Relaxed structures: TaFe4In

One point defect at a time was put into TaFe4In: Ta-on-Fe antisite; Fe-on-Ta antisite; N interstitial. The perfect cell has 24 atoms. Its lattice was held, and the atoms relaxed.

TaFe4In (F-43m), spin-polarized, relaxed in PBEsol (our DFT code):
{"group": "F-43m", "cell": {"a": 6.783}, "sites": [["Fe", "16e", 0.1255, 0.1255, 0.3745], ["In", "4d", 0.25, 0.25, 0.75], ["Ta", "4a", 0, 0, 0]]}

A neutral Ta-on-Fe antisite in TaFe4In (F-43m), 24-atom cell, spin-polarized, relaxed in PBEsol (our DFT code):
{"group": "R3m", "cell": {"a": 9.592, "c": 11.748}, "sites": [["Fe", "9b", 0.0001, 0.5001, 0.6255], ["Fe", "9b", 0.0854, 0.1708, 0.7932], ["Fe", "9b", 0.1713, 0.0856, 0.456], ["Fe", "18c", 0.0007, 0.2494, 0.125], ["In", "3a", 0, 0, 0.2489], ["In", "9b", 0.1701, 0.3403, 0.5829], ["Ta", "3a", 0, 0, 0.0019], ["Ta", "3a", 0, 0, 0.6254], ["Ta", "9b", 0.0096, 0.5048, 0.0003]]}

A neutral Ta-on-Fe antisite in TaFe4In (F-43m), 24-atom cell, spin-polarized, relaxed in r2SCAN (VASP) (doubtful):
{"group": "R3m", "cell": {"a": 9.783, "c": 11.982}, "sites": [["Fe", "9b", 0.0847, 0.1694, 0.7948], ["Fe", "9b", 0.1668, 0.3337, 0.9584], ["Fe", "9b", 0.1702, 0.0851, 0.455], ["Fe", "18c", 0.0004, 0.2497, 0.125], ["In", "3a", 0, 0, 0.2496], ["In", "9b", 0.1695, 0.3389, 0.5831], ["Ta", "3a", 0, 0, 0.002], ["Ta", "3a", 0, 0, 0.625], ["Ta", "9b", 0.0077, 0.5038, 0.9998]]}

A neutral Fe-on-Ta antisite in TaFe4In (F-43m), 24-atom cell, spin-polarized, relaxed in PBEsol (our DFT code):
{"group": "P-43m", "cell": {"a": 6.783}, "sites": [["Fe", "1a", 0, 0, 0], ["Fe", "4e", 0.3755, 0.3755, 0.3755], ["Fe", "12i", 0.1263, 0.1263, 0.3755], ["In", "4e", 0.2426, 0.2426, 0.7574], ["Ta", "3c", 0, 0.5, 0.5]]}

A neutral Fe-on-Ta antisite in TaFe4In (F-43m), 24-atom cell, spin-polarized, relaxed in r2SCAN (VASP):
{"group": "P-43m", "cell": {"a": 6.918}, "sites": [["Fe", "1a", 0, 0, 0], ["Fe", "4e", 0.3752, 0.3752, 0.3752], ["Fe", "12i", 0.1261, 0.1261, 0.3745], ["In", "4e", 0.2436, 0.2436, 0.7564], ["Ta", "3c", 0, 0.5, 0.5]]}

A neutral N interstitial in TaFe4In (F-43m), 24-atom cell, spin-polarized, relaxed in PBEsol (our DFT code):
{"group": "R3m", "cell": {"a": 9.592, "c": 11.748}, "sites": [["Fe", "3a", 0, 0, 0.8776], ["Fe", "9b", 0.0845, 0.169, 0.0377], ["Fe", "9b", 0.1667, 0.3333, 0.201], ["Fe", "9b", 0.1732, 0.0866, 0.7172], ["Fe", "18c", 0.0828, 0.4156, 0.0335], ["In", "3a", 0, 0, 0.2317], ["In", "9b", 0.0026, 0.5013, 0.2463], ["N", "3a", 0, 0, 0.6301], ["Ta", "3a", 0, 0, 0.4649], ["Ta", "9b", 0.0019, 0.501, 0.496]]}

A neutral N interstitial in TaFe4In (F-43m), 24-atom cell, spin-polarized, relaxed in r2SCAN (VASP) (doubtful):
{"group": "R3m", "cell": {"a": 9.783, "c": 11.982}, "sites": [["Fe", "3a", 0, 0, 0.874], ["Fe", "9b", 0.0038, 0.5019, 0.8697], ["Fe", "9b", 0.0835, 0.1669, 0.0364], ["Fe", "9b", 0.1756, 0.0878, 0.7131], ["Fe", "18c", 0.0843, 0.4144, 0.0365], ["In", "3a", 0, 0, 0.233], ["In", "9b", 0.167, 0.334, 0.5788], ["N", "3a", 0, 0, 0.6254], ["Ta", "3a", 0, 0, 0.4676], ["Ta", "9b", 0.0006, 0.5003, 0.4957]]}
